Relaxed structures: Cs2TaOCl5

In Cs2TaOCl5, every Cl atom was replaced by Br or I. Each began in the structure of Cs2TaOCl5, and the atoms and the lattice relaxed within its symmetry.

Cs2TaOCl5 (I4mm), relaxed in PBEsol (VASP):
{"group": "I4mm", "cell": {"a": 6.996, "c": 10.734}, "sites": [["Cl", "2a", 0, 0, 0.4749], ["Cl", "8c", 0.2413, 0.2413, 0.2518], ["Cs", "4b", 0, 0.5, 0.0004], ["O", "2a", 0, 0, 0.0671], ["Ta", "2a", 0, 0, 0.2308]]}

Cs2TaOCl5 (I4mm), relaxed in LDA (SIESTA):
{"group": "I4mm", "cell": {"a": 6.74, "c": 10.286}, "sites": [["Cl", "2a", 0, 0, 0.4818], ["Cl", "8c", 0.2483, 0.2483, 0.2521], ["Cs", "4b", 0, 0.5, 0.0001], ["O", "2a", 0, 0, 0.0599], ["Ta", "2a", 0, 0, 0.2302]]}

Cs2TaOBr5 (I4mm), relaxed in PBEsol (VASP):
{"group": "I4mm", "cell": {"a": 7.345, "c": 11.075}, "sites": [["Br", "2a", 0, 0, 0.4817], ["Br", "8c", 0.2452, 0.2452, 0.2499], ["Cs", "4b", 0, 0.5, 0.4999], ["O", "2a", 0, 0, 0.0709], ["Ta", "2a", 0, 0, 0.2288]]}

Cs2TaOBr5 (I4mm), relaxed in LDA (SIESTA):
{"group": "I4mm", "cell": {"a": 7.101, "c": 10.612}, "sites": [["Br", "2a", 0, 0, 0.4885], ["Br", "8c", 0.2491, 0.2491, 0.7505], ["Cs", "4b", 0, 0.5, 0.4994], ["O", "2a", 0, 0, 0.0635], ["Ta", "2a", 0, 0, 0.2279]]}

Cs2TaOI5 (I4mm), unstable to distortion according to a learned potential, relaxed in PBEsol (VASP):
{"group": "I4mm", "cell": {"a": 7.915, "c": 11.675}, "sites": [["Cs", "4b", 0, 0.5, 0.4988], ["I", "2a", 0, 0, 0.4879], ["I", "8c", 0.2476, 0.2476, 0.2477], ["O", "2a", 0, 0, 0.0777], ["Ta", "2a", 0, 0, 0.2268]]}

Cs2TaOI5 (I4mm), unstable to distortion according to a learned potential, relaxed in r2SCAN (VASP):
{"group": "I4mm", "cell": {"a": 8.122, "c": 11.89}, "sites": [["Cs", "4b", 0, 0.5, 0.4986], ["I", "2a", 0, 0, 0.4872], ["I", "8c", 0.2434, 0.2434, 0.2468], ["O", "2a", 0, 0, 0.0817], ["Ta", "2a", 0, 0, 0.2273]]}

Cs2TaOI5 (I4mm), unstable to distortion according to a learned potential, relaxed in LDA (SIESTA):
{"group": "I4mm", "cell": {"a": 7.706, "c": 11.202}, "sites": [["Cs", "4b", 0, 0.5, 0.499], ["I", "2a", 0, 0, 0.494], ["I", "8c", 0.2484, 0.2484, 0.7484], ["O", "2a", 0, 0, 0.0701], ["Ta", "2a", 0, 0, 0.2249]]}

Cs2TaOBr5 (I4mm), held on the lattice of Cs2TaOCl5, relaxed in HSE06 (VASP):
{"group": "I4mm", "cell": {"a": 7.193, "c": 11.048}, "sites": [["Br", "2a", 0, 0, 0.4819], ["Br", "8c", 0.2492, 0.2492, 0.2505], ["Cs", "4b", 0, 0.5, 0.4997], ["O", "2a", 0, 0, 0.0704], ["Ta", "2a", 0, 0, 0.2273]]}

Cs2TaOBr5 (I4mm), held on the lattice of Cs2TaOCl5, relaxed in PBEsol (VASP):
{"group": "I4mm", "cell": {"a": 6.996, "c": 10.734}, "sites": [["Br", "2a", 0, 0, 0.4864], ["Br", "8c", 0.2452, 0.2452, 0.7512], ["Cs", "4b", 0, 0.5, 0], ["O", "2a", 0, 0, 0.0631], ["Ta", "2a", 0, 0, 0.2265]]}

Cs2TaOBr5 (I4mm), held on the lattice of Cs2TaOCl5, relaxed in r2SCAN (VASP):
{"group": "I4mm", "cell": {"a": 7.092, "c": 10.852}, "sites": [["Br", "2a", 0, 0, 0.4859], ["Br", "8c", 0.2474, 0.2474, 0.7507], ["Cs", "4b", 0, 0.5, 0.5], ["O", "2a", 0, 0, 0.0656], ["Ta", "2a", 0, 0, 0.2265]]}

Cs2TaOBr5 (I4mm), held on the lattice of Cs2TaOCl5, relaxed in LDA (SIESTA):
{"group": "I4mm", "cell": {"a": 6.74, "c": 10.285}, "sites": [["Br", "2a", 0, 0, 0.4917], ["Br", "8c", 0.24, 0.24, 0.7526], ["Cs", "4b", 0, 0.5, 0.0004], ["O", "2a", 0, 0, 0.0538], ["Ta", "2a", 0, 0, 0.2241]]}
